Crystal record: WSnSe4 (P3m1)

The starting structure is that of SnS2 (P6_3mc), with half of the Sn replaced by W and S replaced by Se in one ordered arrangement.

How was it computed?
We optimised the atoms and lattice with plane-wave rVV10 in the DFT code, keeping the symmetry.

Computing times, on virtual CPUs of a shared Intel Xeon (Granite Rapids) server
Method | k-points | One run
rVV10 | 11×11×3 | 78 s on 1 CPU
r2SCAN+rVV10+SOC | 11×11×3 | 5.6 min on 2 CPUs
One run is the wall time to compute the 6-atom cell from scratch, at fixed geometry with those k-points, plus any analysis of its bands, orbitals and charges, which differs between methods.

A machine-learned potential finds that this structure, once disturbed, distorts and gains at least 81 meV per atom. The density of states is a broadened average over interpolated bands, and can be 20% or more from the value at the Fermi level itself. The geometry comes from the rVV10 functional, which tends to make lattice constants too large, by up to about 3%.

Where are the atoms?
The crystal is trigonal (P3m1). Its primitive cell in extended XYZ format, in Å:
6
Lattice="3.691 0 0 -1.8455 3.1965 0 0 0 12.4732" pbc="T T T"
Se 1.846 1.065 9.352
Se 0 2.131 3.229
Se 0 0 12.332
Se 0 0 6.267
Sn 1.846 1.065 1.546
W 0 2.131 7.812

What does the calculation predict?
Method | Formation energy (eV/atom) | Volume per atom (Å³) | Density of states at E_F (states/eV per atom)
rVV10 | −0.158 | 24.53 | 0.33

It has no band gap in rVV10, and the states at the Fermi level are mainly W d and Se p.